Relaxed structures: Co2MnGa

In Co2MnGa, every Ga atom was replaced by Ti, In or Sb. Each began in the structure of Co2MnGa, and the atoms and the lattice relaxed within its symmetry.

Co2MnTi (Fm-3m), spin-polarized, relaxed in r2SCAN+rVV10 (our DFT code) (doubtful):
{"group": "Fm-3m", "cell": {"a": 5.828}, "sites": [["Co", "8c", 0.25, 0.25, 0.25], ["Mn", "4a", 0, 0, 0], ["Ti", "4b", 0, 0, 0.5]]}

Co2MnIn (Fm-3m), spin-polarized, relaxed in r2SCAN+rVV10 (our DFT code):
{"group": "Fm-3m", "cell": {"a": 5.973}, "sites": [["Co", "8c", 0.25, 0.25, 0.25], ["In", "4b", 0, 0, 0.5], ["Mn", "4a", 0, 0, 0]]}

Co2MnSb (Fm-3m), spin-polarized, relaxed in r2SCAN+rVV10 (our DFT code):
{"group": "Fm-3m", "cell": {"a": 5.953}, "sites": [["Co", "8c", 0.25, 0.25, 0.25], ["Mn", "4a", 0, 0, 0], ["Sb", "4b", 0, 0, 0.5]]}

Co2MnSb (Fm-3m), held on the lattice of Co2MnGa, spin-polarized, relaxed in r2SCAN (our DFT code):
{"group": "Fm-3m", "cell": {"a": 5.677}, "sites": [["Co", "8c", 0.25, 0.25, 0.25], ["Mn", "4a", 0, 0, 0], ["Sb", "4b", 0, 0, 0.5]]}

Co2MnSb (Fm-3m), held on the lattice of Co2MnGa, spin-polarized, relaxed in LDA (VASP):
{"group": "Fm-3m", "cell": {"a": 5.573}, "sites": [["Co", "8c", 0.25, 0.25, 0.25], ["Mn", "4a", 0, 0, 0], ["Sb", "4b", 0, 0, 0.5]]}

Co2MnSb (Fm-3m), held on the lattice of Co2MnGa, spin-polarized, relaxed in r2SCAN+rVV10 (our DFT code):
{"group": "Fm-3m", "cell": {"a": 5.658}, "sites": [["Co", "8c", 0.25, 0.25, 0.25], ["Mn", "4a", 0, 0, 0], ["Sb", "4b", 0, 0, 0.5]]}

Co2MnSb (Fm-3m), held on the lattice of Co2MnGa, spin-polarized, relaxed in HSE06 (our DFT code):
{"group": "Fm-3m", "cell": {"a": 6.011}, "sites": [["Co", "8c", 0.25, 0.25, 0.25], ["Mn", "4a", 0, 0, 0], ["Sb", "4b", 0, 0, 0.5]]}
